Relaxed structures: Ba2ZnO3

In Ba2ZnO3, one O atom in 12 (site 1 of 4) was replaced by C, Si or Ge. All runs used one cell of 24 atoms, in which the atoms and the lattice relaxed.

Ba2ZnO3 (C2/c), relaxed in r2SCAN+D3(BJ)-ATM:
{"group": "C2/c", "cell": {"a": 5.82, "b": 11.344, "c": 12.559, "beta": 93.36}, "sites": [["Ba", "8f", 0.233, 0.205, 0.3473], ["Ba", "8f", 0.2414, 0.1039, 0.925], ["O", "4e", 0, 0.0024, 0.25], ["O", "4e", 0, 0.4055, 0.25], ["O", "8f", 0.1825, 0.3296, 0.8668], ["O", "8f", 0.2281, 0.0986, 0.5349], ["Zn", "8f", 0.2291, 0.4984, 0.8363]]}

Ba2ZnO3 (C2/c), relaxed in HSE12s:
{"group": "C2/c", "cell": {"a": 5.869, "b": 11.332, "c": 12.493, "beta": 93.22}, "sites": [["Ba", "8f", 0.2348, 0.2055, 0.8477], ["Ba", "8f", 0.239, 0.104, 0.4249], ["O", "4e", 0, 0.0056, 0.75], ["O", "4e", 0, 0.4071, 0.75], ["O", "8f", 0.1764, 0.3298, 0.3676], ["O", "8f", 0.2223, 0.0983, 0.0351], ["Zn", "8f", 0.2302, 0.4982, 0.3359]]}

C substituting for O (site 1 of 4) in Ba2ZnO3 (C2/c), 1 in 12, spin-polarized, relaxed in HSE06:
24
Lattice="-5.9983 0 -0.0132 -2.9992 5.664 -0.0066 0.7902 0 -12.5663" pbc="T T T"
O -6.668 4.557 -12.197
Ba -3.866 4.47 -11.711
O -3.322 1.953 -10.957
Ba -0.813 2.393 -10.675
Zn -3.721 0.022 -10.534
O -5.406 4.594 -9.438
C -2.407 5.622 -9.431
Zn -1.092 0.022 -8.329
Ba -4 2.393 -8.188
O -1.491 1.953 -7.905
Ba -6.946 4.47 -7.165
O -4.143 4.557 -6.679
O -4.338 1.111 -5.844
Ba -1.081 1.168 -5.325
O -6.773 3.732 -4.605
Ba -4.157 3.321 -4.358
Zn -7.122 5.651 -4.225
O -2.802 1.047 -3.148
O -2.802 5.612 -3.148
Zn -4.479 5.651 -2.085
Ba -7.445 3.321 -1.951
O -4.829 3.732 -1.704
Ba -4.523 1.168 -0.971
O -1.266 1.111 -0.453

C substituting for O (site 1 of 4) in Ba2ZnO3 (C2/c), 1 in 12, spin-polarized, relaxed in PBEsol:
24
Lattice="-5.8852 0 -0.0032 -2.9426 5.621 -0.0016 0.7964 0 -12.4945" pbc="T T T"
O -6.538 4.517 -12.118
Ba -3.757 4.439 -11.627
O -3.263 1.936 -10.884
Ba -0.758 2.357 -10.6
Zn -3.662 0.013 -10.467
O -5.288 4.54 -9.374
C -2.345 5.567 -9.372
Zn -1.028 0.013 -8.278
Ba -3.933 2.357 -8.145
O -1.428 1.936 -7.861
Ba -6.819 4.439 -7.121
O -4.037 4.517 -6.63
O -4.222 1.115 -5.813
Ba -1.063 1.163 -5.295
O -6.65 3.698 -4.568
Ba -4.053 3.306 -4.323
Zn -6.97 5.612 -4.198
O -2.744 1.08 -3.125
O -2.744 5.574 -3.125
Zn -4.402 5.612 -2.056
Ba -7.32 3.306 -1.931
O -4.722 3.698 -1.686
Ba -4.424 1.163 -0.955
O -1.265 1.115 -0.437

C substituting for O (site 1 of 4) in Ba2ZnO3 (C2/c), 1 in 12, spin-polarized, relaxed in r2SCAN:
24
Lattice="-5.9368 0 -0.0128 -2.9684 5.6711 -0.0064 0.7831 0 -12.6267" pbc="T T T"
O -6.622 4.562 -12.246
Ba -3.806 4.478 -11.768
O -3.314 1.941 -10.998
Ba -0.786 2.381 -10.715
Zn -3.703 0.01 -10.581
O -5.349 4.604 -9.483
C -2.381 5.606 -9.476
Zn -1.059 0.01 -8.372
Ba -3.976 2.381 -8.238
O -1.448 1.941 -7.954
Ba -6.893 4.478 -7.197
O -4.077 4.562 -6.72
O -4.258 1.117 -5.865
Ba -1.087 1.172 -5.355
O -6.729 3.744 -4.621
Ba -4.098 3.335 -4.378
Zn -7.045 5.664 -4.245
O -2.773 1.057 -3.163
O -2.773 5.647 -3.163
Zn -4.437 5.664 -2.094
Ba -7.384 3.335 -1.961
O -4.753 3.744 -1.718
Ba -4.458 1.172 -0.971
O -1.288 1.117 -0.461

C substituting for O (site 1 of 4) in Ba2ZnO3 (C2/c), 1 in 12, spin-polarized, relaxed in r2SCAN+D3(BJ)-ATM:
24
Lattice="-5.9013 0 -0.0084 -2.9507 5.6563 -0.0042 0.7875 0 -12.6044" pbc="T T T"
O -6.582 4.548 -12.221
Ba -3.766 4.463 -11.744
O -3.291 1.937 -10.974
Ba -0.764 2.371 -10.693
Zn -3.672 0.009 -10.561
O -5.311 4.583 -9.462
C -2.36 5.588 -9.457
Zn -1.048 0.009 -8.354
Ba -3.956 2.371 -8.222
O -1.43 1.937 -7.941
Ba -6.856 4.463 -7.179
O -4.04 4.548 -6.702
O -4.222 1.116 -5.855
Ba -1.082 1.172 -5.346
O -6.691 3.733 -4.607
Ba -4.065 3.328 -4.367
Zn -6.999 5.651 -4.234
O -2.754 1.064 -3.155
O -2.754 5.64 -3.155
Zn -4.41 5.651 -2.085
Ba -7.344 3.328 -1.952
O -4.718 3.733 -1.712
Ba -4.425 1.172 -0.965
O -1.285 1.116 -0.456

C substituting for O (site 1 of 4) in Ba2ZnO3 (C2/c), 1 in 12, spin-polarized, relaxed in HSE12s:
24
Lattice="-5.9813 0 -0.0104 -2.9906 5.6473 -0.0052 0.7937 0 -12.5324" pbc="T T T"
O -6.638 4.545 -12.161
Ba -3.846 4.455 -11.678
O -3.299 1.943 -10.926
Ba -0.801 2.387 -10.644
Zn -3.693 0.022 -10.507
O -5.386 4.578 -9.41
C -2.395 5.609 -9.404
Zn -1.097 0.022 -8.302
Ba -3.99 2.387 -8.164
O -1.492 1.943 -7.883
Ba -6.926 4.455 -7.142
O -4.134 4.545 -6.659
O -4.328 1.104 -5.822
Ba -1.079 1.167 -5.308
O -6.751 3.726 -4.587
Ba -4.142 3.311 -4.345
Zn -7.104 5.636 -4.207
O -2.792 1.037 -3.138
O -2.792 5.599 -3.138
Zn -4.461 5.636 -2.08
Ba -7.423 3.311 -1.942
O -4.815 3.726 -1.7
Ba -4.505 1.167 -0.968
O -1.257 1.104 -0.455

Si substituting for O (site 1 of 4) in Ba2ZnO3 (C2/c), 1 in 12, relaxed in HSE06:
24
Lattice="-5.6907 -0.0104 0.0198 -2.8353 5.7637 -0.0494 0.8208 0.1382 -14.0854" pbc="T T T"
O -6.197 4.841 -13.904
Ba -3.586 4.718 -13.613
O -3.184 2.177 -12.988
Zn -3.835 0.462 -12.455
Ba -0.781 2.603 -12.474
Si -7.496 5.26 -10.507
O -6.004 5.697 -9.711
Zn -0.937 0.204 -9.003
Ba -3.711 2.331 -8.805
O -1.22 1.975 -8.211
Ba -6.625 4.473 -7.538
O -3.852 4.639 -7.35
O -3.994 1.107 -6.2
Ba -0.995 1.11 -5.84
Ba -3.829 3.377 -4.888
O -6.355 3.799 -4.943
Zn -6.657 5.748 -4.62
O -2.577 1.132 -3.518
O -2.567 5.617 -3.525
Zn -4.203 5.751 -2.484
Ba -7.067 3.394 -2.319
O -4.483 3.827 -2.003
Ba -4.212 1.213 -1.378
O -1.252 1.122 -0.777

Si substituting for O (site 1 of 4) in Ba2ZnO3 (C2/c), 1 in 12, relaxed in PBEsol:
24
Lattice="-5.5954 -0.0101 0.0207 -2.7881 5.7298 -0.0484 0.81 0.1381 -13.8846" pbc="T T T"
O -6.116 4.814 -13.725
Ba -3.523 4.696 -13.369
O -3.169 2.184 -12.757
Zn -3.779 0.454 -12.26
Ba -0.746 2.562 -12.268
Si -7.361 5.177 -10.367
O -5.835 5.63 -9.602
Zn -0.916 0.169 -8.909
Ba -3.675 2.286 -8.685
O -1.145 1.961 -8.142
Ba -6.519 4.429 -7.442
O -3.773 4.589 -7.226
O -3.887 1.113 -6.163
Ba -0.976 1.105 -5.768
O -6.268 3.781 -4.875
Ba -3.749 3.375 -4.808
Zn -6.534 5.727 -4.574
O -2.539 1.17 -3.473
O -2.537 5.606 -3.486
Zn -4.156 5.732 -2.429
Ba -6.966 3.401 -2.267
O -4.391 3.814 -1.957
Ba -4.155 1.221 -1.345
O -1.271 1.141 -0.729

Si substituting for O (site 1 of 4) in Ba2ZnO3 (C2/c), 1 in 12, relaxed in r2SCAN:
24
Lattice="-5.643 -0.0093 0.0109 -2.8128 5.7762 -0.0498 0.7921 0.1288 -14.0655" pbc="T T T"
O -6.201 4.846 -13.901
Ba -3.577 4.718 -13.566
O -3.225 2.167 -12.934
Zn -3.834 0.435 -12.428
Ba -0.783 2.568 -12.425
Si -7.432 5.233 -10.508
O -5.93 5.685 -9.723
Zn -0.922 0.177 -9.022
Ba -3.713 2.319 -8.809
O -1.16 1.96 -8.247
Ba -6.582 4.468 -7.538
O -3.815 4.637 -7.345
O -3.928 1.112 -6.219
Ba -0.995 1.112 -5.841
Ba -3.793 3.395 -4.873
O -6.337 3.819 -4.939
Zn -6.605 5.77 -4.629
O -2.57 1.147 -3.519
O -2.568 5.668 -3.537
Zn -4.191 5.774 -2.478
Ba -7.03 3.42 -2.307
O -4.427 3.851 -2.002
Ba -4.194 1.222 -1.37
O -1.283 1.134 -0.769

Si substituting for O (site 1 of 4) in Ba2ZnO3 (C2/c), 1 in 12, relaxed in r2SCAN+D3(BJ)-ATM:
24
Lattice="-5.6159 -0.0099 0.0185 -2.7986 5.7594 -0.0445 0.8073 0.1258 -13.9676" pbc="T T T"
O -6.147 4.827 -13.791
Ba -3.535 4.697 -13.44
O -3.192 2.161 -12.81
Zn -3.791 0.425 -12.329
Ba -0.75 2.549 -12.298
Si -7.396 5.203 -10.431
O -5.873 5.646 -9.67
Zn -0.917 0.159 -8.968
Ba -3.695 2.304 -8.764
O -1.138 1.955 -8.219
Ba -6.547 4.448 -7.485
O -3.793 4.621 -7.291
O -3.893 1.113 -6.19
Ba -0.988 1.116 -5.805
O -6.309 3.807 -4.896
Ba -3.766 3.389 -4.832
Zn -6.566 5.756 -4.593
O -2.553 1.155 -3.491
O -2.554 5.668 -3.512
Zn -4.168 5.762 -2.444
Ba -6.994 3.414 -2.267
O -4.394 3.841 -1.978
Ba -4.168 1.226 -1.347
O -1.277 1.136 -0.742

Si substituting for O (site 1 of 4) in Ba2ZnO3 (C2/c), 1 in 12, relaxed in HSE12s:
24
Lattice="-5.6645 -0.012 0.0301 -2.8205 5.7483 -0.0431 0.8427 0.1354 -14.0803" pbc="T T T"
O -6.133 4.828 -13.888
Ba -3.526 4.698 -13.607
O -3.131 2.163 -12.993
Zn -3.768 0.453 -12.451
Ba -0.737 2.596 -12.477
Si -7.432 5.257 -10.486
O -5.952 5.677 -9.68
Zn -0.957 0.196 -8.997
Ba -3.702 2.321 -8.764
O -1.205 1.964 -8.19
Ba -6.599 4.456 -7.516
O -3.834 4.625 -7.339
O -3.97 1.1 -6.181
Ba -0.988 1.106 -5.832
Ba -3.803 3.369 -4.874
O -6.32 3.792 -4.927
Zn -6.62 5.732 -4.6
O -2.558 1.124 -3.514
O -2.545 5.6 -3.518
Zn -4.171 5.736 -2.48
Ba -7.028 3.383 -2.308
O -4.455 3.821 -2.001
Ba -4.182 1.211 -1.375
O -1.234 1.113 -0.786

Ge substituting for O (site 1 of 4) in Ba2ZnO3 (C2/c), 1 in 12, relaxed in HSE06:
24
Lattice="-5.6777 -0.0092 0.0277 -2.83 5.7752 -0.0384 0.8337 0.1231 -14.1256" pbc="T T T"
O -6.149 4.83 -13.939
Ba -3.538 4.701 -13.694
O -3.149 2.161 -13.037
Zn -3.759 0.437 -12.494
Ba -0.734 2.576 -12.542
Ge -7.545 5.205 -10.564
O -5.884 5.735 -9.676
Zn -1.032 0.182 -9.038
Ba -3.751 2.287 -8.789
O -1.159 1.979 -8.234
Ba -6.636 4.472 -7.575
O -3.833 4.628 -7.35
O -3.966 1.112 -6.228
Ba -0.985 1.105 -5.88
O -6.342 3.81 -4.96
Ba -3.817 3.388 -4.925
Zn -6.63 5.76 -4.64
O -2.558 1.133 -3.544
O -2.541 5.629 -3.533
Zn -4.183 5.76 -2.508
Ba -7.04 3.396 -2.357
O -4.46 3.833 -2.025
Ba -4.189 1.208 -1.397
O -1.239 1.117 -0.8

Ge substituting for O (site 1 of 4) in Ba2ZnO3 (C2/c), 1 in 12, relaxed in PBEsol:
24
Lattice="-5.6049 -0.0072 0.0214 -2.7956 5.7318 -0.0396 0.8086 0.1194 -13.8854" pbc="T T T"
O -6.109 4.785 -13.721
Ba -3.52 4.666 -13.411
O -3.163 2.16 -12.765
Zn -3.744 0.425 -12.26
Ba -0.732 2.524 -12.288
Ge -1.878 5.107 -10.424
O -5.772 5.659 -9.586
Zn -0.99 0.154 -8.901
Ba -3.705 2.247 -8.683
O -1.118 1.967 -8.15
Ba -6.539 4.432 -7.472
O -3.78 4.584 -7.216
O -3.884 1.115 -6.179
Ba -0.972 1.107 -5.783
O -6.281 3.78 -4.885
Ba -3.756 3.378 -4.835
Zn -6.542 5.725 -4.589
O -2.537 1.163 -3.487
O -2.53 5.611 -3.49
Zn -4.157 5.729 -2.449
Ba -6.972 3.395 -2.294
O -4.392 3.808 -1.98
Ba -4.155 1.211 -1.362
O -1.261 1.133 -0.749

Ge substituting for O (site 1 of 4) in Ba2ZnO3 (C2/c), 1 in 12, relaxed in r2SCAN:
24
Lattice="-5.648 -0.0077 0.0182 -2.8167 5.7808 -0.0404 0.8061 0.1171 -14.0572" pbc="T T T"
O -6.167 4.831 -13.881
Ba -3.546 4.699 -13.592
O -3.197 2.154 -12.926
Zn -3.773 0.416 -12.416
Ba -0.744 2.544 -12.433
Ge -1.881 5.177 -10.551
O -5.834 5.714 -9.686
Zn -1.007 0.158 -9.016
Ba -3.745 2.275 -8.794
O -1.123 1.968 -8.253
Ba -6.601 4.469 -7.56
O -3.816 4.631 -7.329
O -3.92 1.115 -6.23
Ba -0.987 1.113 -5.857
Ba -3.793 3.401 -4.897
O -6.342 3.822 -4.941
Zn -6.603 5.773 -4.637
O -2.561 1.143 -3.531
O -2.553 5.677 -3.535
Zn -4.183 5.777 -2.491
Ba -7.024 3.418 -2.328
O -4.417 3.85 -2.017
Ba -4.183 1.217 -1.381
O -1.27 1.13 -0.783

Ge substituting for O (site 1 of 4) in Ba2ZnO3 (C2/c), 1 in 12, relaxed in r2SCAN+D3(BJ)-ATM:
24
Lattice="-5.6305 -0.0082 0.0216 -2.8074 5.7597 -0.0363 0.8126 0.1119 -13.9418" pbc="T T T"
O -6.134 4.801 -13.753
Ba -3.527 4.672 -13.449
O -3.18 2.142 -12.782
Zn -3.749 0.401 -12.297
Ba -0.728 2.52 -12.282
Ge -1.901 5.141 -10.47
O -5.797 5.663 -9.658
Zn -0.999 0.145 -8.945
Ba -3.724 2.262 -8.75
O -1.118 1.964 -8.215
Ba -6.571 4.451 -7.509
O -3.805 4.613 -7.272
O -3.896 1.114 -6.197
Ba -0.98 1.12 -5.809
Ba -3.775 3.392 -4.851
O -6.325 3.805 -4.899
Zn -6.576 5.753 -4.6
O -2.551 1.148 -3.499
O -8.175 5.665 -3.486
Zn -4.168 5.759 -2.456
Ba -7.003 3.408 -2.286
O -4.395 3.835 -1.995
Ba -4.168 1.218 -1.356
O -1.265 1.13 -0.755

Ge substituting for O (site 1 of 4) in Ba2ZnO3 (C2/c), 1 in 12, relaxed in HSE12s:
24
Lattice="-5.6551 -0.0107 0.0345 -2.817 5.7585 -0.0333 0.8473 0.1188 -14.1248" pbc="T T T"
O -6.102 4.813 -13.933
Ba -3.495 4.678 -13.696
O -3.108 2.144 -13.05
Ba -0.704 2.566 -12.551
Zn -3.712 0.428 -12.499
Ge -7.492 5.2 -10.55
O -5.855 5.715 -9.649
Zn -1.039 0.178 -9.026
Ba -3.742 2.278 -8.761
O -1.146 1.968 -8.219
Ba -6.612 4.454 -7.556
O -3.815 4.617 -7.344
O -3.945 1.104 -6.212
Ba -0.981 1.102 -5.872
Ba -3.795 3.377 -4.914
O -6.311 3.799 -4.947
Zn -6.6 5.742 -4.626
O -2.545 1.123 -3.541
O -2.526 5.61 -3.532
Zn -4.156 5.743 -2.507
Ba -7.009 3.382 -2.349
O -4.438 3.824 -2.027
Ba -4.164 1.203 -1.398
O -1.224 1.107 -0.813
